Relaxed structures: Ba3NiO4

In Ba3NiO4, one Ni atom in 4 was replaced by Cr or Ga. All runs used one cell of 32 atoms, in which the atoms and the lattice relaxed.

Ba3NiO4 (R-3c), spin-polarized, relaxed in r2SCAN+rVV10:
{"group": "R-3c", "cell": {"a": 7.795, "c": 16.548}, "sites": [["Ba", "18e", 0, 0.416, 0.75], ["Ni", "6a", 0, 0, 0.25], ["O", "6b", 0, 0, 0], ["O", "18e", 0, 0.2326, 0.25]]}

Cr substituting for Ni in Ba3NiO4 (R-3c), 1 in 4, spin-polarized, relaxed in r2SCAN:
{"group": "R32", "cell": {"a": 7.833, "c": 33.586}, "sites": [["Ba", "9d", 0, 0.5842, 0], ["Ba", "9e", 0, 0.5761, 0.5], ["Ba", "18f", 0.0011, 0.4173, 0.251], ["Cr", "3b", 0, 0, 0.5], ["Ni", "3a", 0, 0, 0], ["Ni", "6c", 0, 0, 0.2473], ["O", "6c", 0, 0, 0.1266], ["O", "6c", 0, 0, 0.3728], ["O", "9d", 0, 0.2318, 0], ["O", "9e", 0, 0.2262, 0.5], ["O", "18f", 0.0011, 0.7674, 0.75]]}

Cr substituting for Ni in Ba3NiO4 (R-3c), 1 in 4, spin-polarized, relaxed in PBEsol:
{"group": "R32", "cell": {"a": 7.755, "c": 33.061}, "sites": [["Ba", "9d", 0, 0.5747, 0], ["Ba", "9e", 0, 0.5865, 0.5], ["Ba", "18f", 0.0022, 0.415, 0.2482], ["Cr", "3a", 0, 0, 0], ["Ni", "3b", 0, 0, 0.5], ["Ni", "6c", 0, 0, 0.2511], ["O", "6c", 0, 0, 0.1254], ["O", "6c", 0, 0, 0.3731], ["O", "9d", 0, 0.226, 0], ["O", "9e", 0, 0.2359, 0.5], ["O", "18f", 0.0014, 0.7647, 0.7491]]}

Cr substituting for Ni in Ba3NiO4 (R-3c), 1 in 4, spin-polarized, relaxed in r2SCAN+rVV10:
{"group": "R32", "cell": {"a": 7.804, "c": 33.298}, "sites": [["Ba", "9d", 0, 0.5841, 0], ["Ba", "9e", 0, 0.5763, 0.5], ["Ba", "18f", 0.0009, 0.4171, 0.251], ["Cr", "3b", 0, 0, 0.5], ["Ni", "3a", 0, 0, 0], ["Ni", "6c", 0, 0, 0.2473], ["O", "6c", 0, 0, 0.1265], ["O", "6c", 0, 0, 0.3728], ["O", "9d", 0, 0.2323, 0], ["O", "9e", 0, 0.2269, 0.5], ["O", "18f", 0.0009, 0.7667, 0.75]]}

Cr substituting for Ni in Ba3NiO4 (R-3c), 1 in 4, spin-polarized, relaxed in HSE06:
{"group": "R32", "cell": {"a": 7.835, "c": 33.569}, "sites": [["Ba", "9d", 0, 0.5761, 0], ["Ba", "9e", 0, 0.5835, 0.5], ["Ba", "18f", 0.0033, 0.4205, 0.7507], ["Cr", "3a", 0, 0, 0], ["Ni", "3b", 0, 0, 0.5], ["Ni", "6c", 0, 0, 0.2526], ["O", "6c", 0, 0, 0.127], ["O", "6c", 0, 0, 0.3728], ["O", "9d", 0, 0.2267, 0], ["O", "9e", 0, 0.2327, 0.5], ["O", "18f", 0.0017, 0.7675, 0.2499]]}

Ga substituting for Ni in Ba3NiO4 (R-3c), 1 in 4, spin-polarized, relaxed in r2SCAN:
{"group": "R32", "cell": {"a": 7.856, "c": 33.257}, "sites": [["Ba", "9d", 0, 0.5891, 0], ["Ba", "9e", 0, 0.5766, 0.5], ["Ba", "18f", 0.0071, 0.4158, 0.7473], ["Ga", "3b", 0, 0, 0.5], ["Ni", "3a", 0, 0, 0], ["Ni", "6c", 0, 0, 0.2514], ["O", "6c", 0, 0, 0.1267], ["O", "6c", 0, 0, 0.3775], ["O", "9d", 0, 0.2383, 0], ["O", "9e", 0, 0.2259, 0.5], ["O", "18f", 0.004, 0.7671, 0.2486]]}

Ga substituting for Ni in Ba3NiO4 (R-3c), 1 in 4, spin-polarized, relaxed in PBEsol:
{"group": "R32", "cell": {"a": 7.767, "c": 32.92}, "sites": [["Ba", "9d", 0, 0.5888, 0], ["Ba", "9e", 0, 0.5767, 0.5], ["Ba", "18f", 0.0077, 0.4151, 0.7472], ["Ga", "3b", 0, 0, 0.5], ["Ni", "3a", 0, 0, 0], ["Ni", "6c", 0, 0, 0.2492], ["O", "6c", 0, 0, 0.1261], ["O", "6c", 0, 0, 0.3774], ["O", "9d", 0, 0.2391, 0], ["O", "9e", 0, 0.2291, 0.5], ["O", "18f", 0.0033, 0.7653, 0.2491]]}

Ga substituting for Ni in Ba3NiO4 (R-3c), 1 in 4, spin-polarized, relaxed in r2SCAN+rVV10:
{"group": "R32", "cell": {"a": 7.825, "c": 32.988}, "sites": [["Ba", "9d", 0, 0.5888, 0], ["Ba", "9e", 0, 0.5767, 0.5], ["Ba", "18f", 0.0073, 0.416, 0.7474], ["Ga", "3b", 0, 0, 0.5], ["Ni", "3a", 0, 0, 0], ["Ni", "6c", 0, 0, 0.2513], ["O", "6c", 0, 0, 0.1266], ["O", "6c", 0, 0, 0.3776], ["O", "9d", 0, 0.2387, 0], ["O", "9e", 0, 0.2266, 0.5], ["O", "18f", 0.0046, 0.7669, 0.2486]]}
